Relaxed structures from a DFT study of Ag on Si's site in Si (Fd-3m)

They can include metastable forms, forms that only their symmetry keeps from distorting, and reference structures, such as a clean host or a free molecule. Many lattices were held, and may come from another functional.

A supercell with the defect (1 Ag and 63 Si atoms, charge +1), relaxed in r2SCAN:
64
Lattice="0 0 10.8796 0 -10.8796 0 10.8796 0 0" pbc="T T T"
Ag 0.681 -10.199 0.679
Si 6.121 -10.199 0.679
Si 3.408 -7.472 0.692
Si 8.833 -7.472 0.667
Si 0.681 -4.76 0.679
Si 6.12 -4.759 0.679
Si 3.408 -2.047 0.667
Si 8.833 -2.047 0.691
Si 4.766 -8.842 2.037
Si 2.038 -6.114 2.037
Si 7.474 -6.113 2.047
Si 4.767 -3.406 2.047
Si 10.203 -3.405 2.037
Si 7.475 -0.677 2.037
Si 10.133 -8.772 2.107
Si 2.109 -0.747 2.107
Si 3.408 -10.187 3.407
Si 8.833 -10.212 3.407
Si 0.693 -7.472 3.407
Si 6.12 -7.481 3.398
Si 3.399 -4.76 3.398
Si 8.842 -4.759 3.398
Si 0.668 -2.047 3.407
Si 6.121 -2.038 3.398
Si 2.038 -8.842 4.764
Si 7.474 -8.831 4.765
Si 4.76 -6.119 4.759
Si 10.192 -6.113 4.765
Si 2.049 -3.406 4.765
Si 7.481 -3.399 4.759
Si 4.767 -0.688 4.765
Si 10.203 -0.677 4.764
Si 0.681 -10.199 6.119
Si 6.12 -10.199 6.119
Si 3.399 -7.481 6.119
Si 8.842 -7.481 6.119
Si 0.681 -4.76 6.119
Si 6.121 -4.759 6.119
Si 3.399 -2.038 6.119
Si 8.842 -2.038 6.119
Si 4.767 -8.831 7.472
Si 10.203 -8.842 7.474
Si 2.049 -6.113 7.472
Si 7.481 -6.119 7.479
Si 4.76 -3.399 7.479
Si 10.192 -3.406 7.472
Si 2.038 -0.677 7.474
Si 7.474 -0.688 7.472
Si 3.408 -10.212 8.831
Si 8.832 -10.187 8.831
Si 0.668 -7.472 8.831
Si 6.121 -7.481 8.84
Si 3.399 -4.759 8.84
Si 8.842 -4.76 8.84
Si 0.693 -2.047 8.831
Si 6.12 -2.038 8.84
Si 2.109 -8.771 10.131
Si 10.132 -0.747 10.131
Si 7.475 -8.842 10.201
Si 4.767 -6.113 10.191
Si 10.203 -6.114 10.201
Si 2.038 -3.405 10.201
Si 7.474 -3.406 10.19
Si 4.766 -0.677 10.201

A supercell with the defect (1 Ag and 215 Si atoms, charge +1), relaxed in r2SCAN:
216
Lattice="0 0 16.3194 0 -16.3194 0 16.3194 0 0" pbc="T T T"
Si 6.141 -15.644 0.675
Si 11.539 -15.635 0.684
Si 3.425 -12.926 0.692
Si 8.839 -12.914 0.68
Si 14.198 -12.869 0.693
Si 0.676 -10.205 0.68
Si 6.124 -10.196 0.685
Si 11.532 -10.172 0.68
Si 3.397 -7.483 0.678
Si 8.84 -7.476 0.683
Si 14.282 -7.481 0.681
Si 0.684 -4.76 0.678
Si 6.143 -4.784 0.671
Si 11.56 -4.761 0.691
Si 3.482 -2.091 0.651
Si 8.841 -2.047 0.679
Si 14.253 -2.03 0.718
Ag 0.683 -15.564 0.755
Si 4.795 -14.279 2.041
Si 10.189 -14.272 2.047
Si 2.021 -11.586 2.03
Si 7.485 -11.553 2.042
Si 4.748 -8.848 2.039
Si 10.189 -8.823 2.045
Si 15.637 -8.844 2.042
Si 2.038 -6.123 2.039
Si 7.482 -6.133 2.043
Si 12.925 -6.119 2.042
Si 4.807 -3.438 2.043
Si 10.192 -3.406 2.045
Si 15.645 -3.397 2.035
Si 2.194 -0.736 1.999
Si 7.49 -0.684 2.042
Si 15.446 -14.26 2.061
Si 12.865 -11.518 2.051
Si 12.881 -0.673 2.061
Si 0.681 -1.986 3.343
Si 3.425 -15.627 3.394
Si 8.839 -15.64 3.406
Si 0.643 -12.96 3.359
Si 6.134 -12.912 3.407
Si 11.54 -12.91 3.409
Si 3.386 -10.217 3.392
Si 8.837 -10.19 3.404
Si 14.271 -10.199 3.4
Si 0.678 -7.483 3.398
Si 6.11 -7.486 3.398
Si 11.562 -7.476 3.403
Si 3.4 -4.758 3.39
Si 8.836 -4.769 3.403
Si 14.282 -4.755 3.402
Si 6.132 -2.046 3.398
Si 11.539 -2.048 3.413
Si 14.198 -15.626 3.45
Si 2.021 -14.289 4.734
Si 15.63 -11.574 4.745
Si 2.045 -3.376 4.733
Si 15.635 -0.659 4.74
Si 7.485 -14.277 4.767
Si 12.865 -14.268 4.802
Si 4.753 -11.564 4.756
Si 10.188 -11.55 4.769
Si 2.033 -8.85 4.755
Si 7.472 -8.838 4.762
Si 12.92 -8.835 4.765
Si 4.754 -6.123 4.76
Si 10.202 -6.12 4.764
Si 15.64 -6.119 4.758
Si 7.484 -3.407 4.767
Si 12.92 -3.397 4.76
Si 4.776 -0.691 4.763
Si 10.19 -0.679 4.773
Si 0.676 -15.64 6.114
Si 6.124 -15.634 6.123
Si 11.532 -15.639 6.148
Si 3.386 -12.927 6.103
Si 8.837 -12.915 6.129
Si 14.271 -12.919 6.121
Si 0.67 -10.208 6.112
Si 6.112 -10.201 6.118
Si 11.56 -10.196 6.123
Si 3.393 -7.487 6.115
Si 8.838 -7.48 6.12
Si 14.28 -7.476 6.124
Si 6.115 -4.764 6.118
Si 11.563 -4.759 6.123
Si 0.678 -4.746 6.104
Si 3.397 -2.034 6.114
Si 8.837 -2.044 6.128
Si 14.286 -2.034 6.108
Si 4.748 -14.28 7.471
Si 10.189 -14.274 7.497
Si 15.637 -14.278 7.476
Si 2.033 -11.564 7.47
Si 7.472 -11.557 7.482
Si 12.92 -11.554 7.484
Si 4.756 -8.841 7.478
Si 10.198 -8.837 7.482
Si 15.639 -8.84 7.48
Si 2.041 -6.117 7.472
Si 7.48 -6.12 7.48
Si 12.922 -6.117 7.485
Si 4.757 -3.403 7.476
Si 10.205 -3.4 7.485
Si 15.64 -3.394 7.474
Si 2.036 -0.678 7.476
Si 7.479 -0.685 7.486
Si 12.924 -0.676 7.476
Si 3.398 -15.642 8.837
Si 8.839 -15.637 8.843
Si 14.282 -15.639 8.838
Si 0.678 -12.921 8.837
Si 6.11 -12.921 8.834
Si 11.562 -12.916 8.843
Si 3.393 -10.205 8.833
Si 8.838 -10.2 8.839
Si 14.28 -10.196 8.843
Si 0.675 -7.477 8.842
Si 6.118 -7.482 8.837
Si 11.56 -7.478 8.842
Si 3.398 -4.763 8.837
Si 8.842 -4.76 8.84
Si 14.285 -4.757 8.841
Si 0.681 -2.04 8.838
Si 6.115 -2.043 8.838
Si 11.572 -2.039 8.839
Si 2.038 -14.28 10.196
Si 7.482 -14.276 10.187
Si 12.925 -14.277 10.2
Si 4.754 -11.559 10.196
Si 10.202 -11.555 10.2
Si 15.64 -11.561 10.201
Si 2.041 -8.847 10.203
Si 7.48 -8.839 10.199
Si 12.922 -8.835 10.203
Si 4.76 -6.123 10.197
Si 10.202 -6.118 10.202
Si 15.643 -6.111 10.209
Si 2.04 -3.401 10.198
Si 7.48 -3.402 10.197
Si 12.929 -3.397 10.205
Si 4.758 -0.681 10.196
Si 10.208 -0.683 10.196
Si 15.643 -0.677 10.198
Si 6.143 -15.649 11.535
Si 0.684 -15.641 11.56
Si 11.56 -15.628 11.558
Si 3.4 -12.929 11.561
Si 8.836 -12.916 11.55
Si 14.282 -12.918 11.564
Si 0.678 -10.216 11.573
Si 6.115 -10.201 11.556
Si 11.563 -10.196 11.561
Si 3.398 -7.483 11.557
Si 8.842 -7.48 11.559
Si 14.285 -7.478 11.563
Si 6.122 -4.764 11.555
Si 11.569 -4.759 11.561
Si 0.684 -4.748 11.572
Si 3.402 -2.046 11.557
Si 8.851 -2.044 11.551
Si 14.289 -2.03 11.57
Si 4.807 -14.276 12.881
Si 10.192 -14.275 12.913
Si 15.645 -14.284 12.922
Si 2.045 -11.587 12.943
Si 7.484 -11.552 12.913
Si 12.92 -11.559 12.922
Si 4.757 -8.843 12.917
Si 10.205 -8.834 12.92
Si 15.64 -8.845 12.925
Si 2.04 -6.122 12.919
Si 7.48 -6.122 12.918
Si 12.929 -6.114 12.922
Si 4.764 -3.404 12.916
Si 10.204 -3.404 12.916
Si 15.646 -3.378 12.941
Si 2.049 -0.677 12.915
Si 7.495 -0.684 12.906
Si 12.911 -0.683 12.921
Si 3.483 -15.668 14.228
Si 8.841 -15.64 14.273
Si 14.253 -15.601 14.289
Si 0.681 -12.977 14.333
Si 6.132 -12.921 14.274
Si 11.539 -12.906 14.271
Si 3.397 -10.205 14.285
Si 8.837 -10.191 14.276
Si 14.287 -10.212 14.286
Si 0.681 -7.482 14.279
Si 6.115 -7.481 14.276
Si 11.572 -7.48 14.281
Si 3.402 -4.763 14.273
Si 8.851 -4.769 14.275
Si 14.289 -4.75 14.289
Si 6.152 -2.059 14.26
Si 0.694 -1.997 14.323
Si 11.554 -2.036 14.284
Si 2.194 -14.321 15.583
Si 7.49 -14.277 15.636
Si 12.881 -14.258 15.647
Si 4.776 -11.556 15.629
Si 10.19 -11.547 15.641
Si 2.036 -8.843 15.642
Si 7.479 -8.833 15.635
Si 12.924 -8.844 15.643
Si 4.758 -6.123 15.638
Si 10.208 -6.123 15.637
Si 15.643 -6.122 15.642
Si 2.049 -3.404 15.642
Si 7.495 -3.413 15.636
Si 12.911 -3.398 15.637
Si 4.814 -0.698 15.621
Si 10.191 -0.679 15.641
Si 15.554 -0.685 15.634
Si 15.635 -11.58 15.661

A supercell with the defect (1 Ag and 63 Si atoms, charge +1), relaxed in HSE06 with r2SCAN's correction to the forces for the k-mesh:
64
Lattice="0 0 10.8634 0 -10.8634 0 10.8634 0 0" pbc="T T T"
Ag 0.68 -10.185 0.678
Si 6.112 -10.185 0.678
Si 3.406 -7.459 0.695
Si 8.817 -7.459 0.661
Si 0.68 -4.754 0.678
Si 6.112 -4.754 0.678
Si 3.406 -2.048 0.661
Si 8.817 -2.048 0.695
Si 4.759 -8.827 2.036
Si 2.034 -6.102 2.036
Si 7.461 -6.103 2.047
Si 4.758 -3.401 2.047
Si 10.185 -3.401 2.036
Si 7.46 -0.676 2.036
Si 10.102 -8.744 2.12
Si 2.118 -0.76 2.12
Si 3.406 -10.169 3.404
Si 8.817 -10.202 3.404
Si 0.697 -7.459 3.404
Si 6.111 -7.47 3.393
Si 3.395 -4.754 3.393
Si 8.828 -4.754 3.393
Si 0.663 -2.048 3.404
Si 6.112 -2.038 3.393
Si 2.034 -8.827 4.761
Si 7.461 -8.817 4.76
Si 4.752 -6.109 4.754
Si 10.174 -6.103 4.76
Si 2.045 -3.401 4.76
Si 7.467 -3.394 4.754
Si 4.758 -0.687 4.76
Si 10.185 -0.676 4.761
Si 0.68 -10.185 6.11
Si 6.112 -10.185 6.11
Si 3.395 -7.47 6.109
Si 8.828 -7.47 6.11
Si 0.68 -4.754 6.11
Si 6.112 -4.754 6.11
Si 3.395 -2.038 6.11
Si 8.828 -2.038 6.109
Si 4.758 -8.817 7.463
Si 10.185 -8.827 7.462
Si 2.045 -6.103 7.463
Si 7.467 -6.109 7.469
Si 4.752 -3.394 7.469
Si 10.174 -3.401 7.463
Si 2.034 -0.676 7.462
Si 7.461 -0.687 7.463
Si 3.406 -10.202 8.815
Si 8.817 -10.169 8.815
Si 0.663 -7.459 8.815
Si 6.112 -7.47 8.826
Si 3.395 -4.754 8.826
Si 8.828 -4.754 8.826
Si 0.697 -2.048 8.815
Si 6.111 -2.038 8.826
Si 2.118 -8.744 10.104
Si 10.102 -0.76 10.104
Si 7.46 -8.827 10.187
Si 4.758 -6.103 10.177
Si 10.185 -6.102 10.187
Si 2.034 -3.401 10.187
Si 7.461 -3.401 10.177
Si 4.759 -0.676 10.187

A supercell with the defect (1 Ag and 63 Si atoms, charge +1), relaxed in PBEsol with r2SCAN's correction to the forces for the k-mesh:
64
Lattice="0 0 10.8716 0 -10.8716 0 10.8716 0 0" pbc="T T T"
Ag 0.68 -10.193 0.679
Si 6.116 -10.193 0.679
Si 3.405 -7.469 0.69
Si 8.828 -7.469 0.667
Si 0.68 -4.757 0.679
Si 6.116 -4.757 0.679
Si 3.405 -2.046 0.667
Si 8.828 -2.046 0.69
Si 4.76 -8.835 2.037
Si 2.035 -6.11 2.037
Si 7.468 -6.109 2.047
Si 4.761 -3.402 2.047
Si 10.194 -3.401 2.037
Si 7.469 -0.676 2.037
Si 10.135 -8.776 2.095
Si 2.094 -0.735 2.095
Si 3.405 -10.182 3.403
Si 8.828 -10.204 3.403
Si 0.692 -7.469 3.403
Si 6.116 -7.477 3.395
Si 3.397 -4.757 3.395
Si 8.836 -4.757 3.395
Si 0.669 -2.046 3.403
Si 6.116 -2.038 3.395
Si 2.035 -8.835 4.761
Si 7.468 -8.824 4.763
Si 4.755 -6.115 4.757
Si 10.183 -6.109 4.763
Si 2.045 -3.402 4.763
Si 7.474 -3.396 4.757
Si 4.761 -0.686 4.763
Si 10.194 -0.676 4.761
Si 0.68 -10.193 6.114
Si 6.116 -10.193 6.114
Si 3.397 -7.477 6.114
Si 8.836 -7.477 6.114
Si 0.68 -4.757 6.114
Si 6.116 -4.757 6.114
Si 3.397 -2.038 6.114
Si 8.836 -2.038 6.114
Si 4.761 -8.824 7.469
Si 10.194 -8.835 7.471
Si 2.045 -6.109 7.469
Si 7.474 -6.115 7.475
Si 4.755 -3.396 7.475
Si 10.183 -3.402 7.469
Si 2.035 -0.676 7.471
Si 7.468 -0.686 7.469
Si 3.405 -10.204 8.826
Si 8.828 -10.182 8.826
Si 0.669 -7.469 8.826
Si 6.116 -7.477 8.834
Si 3.397 -4.757 8.834
Si 8.836 -4.757 8.834
Si 0.692 -2.046 8.826
Si 6.116 -2.038 8.834
Si 2.094 -8.776 10.137
Si 10.135 -0.735 10.137
Si 7.469 -8.835 10.196
Si 4.761 -6.109 10.185
Si 10.194 -6.11 10.196
Si 2.035 -3.401 10.196
Si 7.468 -3.402 10.185
Si 4.76 -0.676 10.196
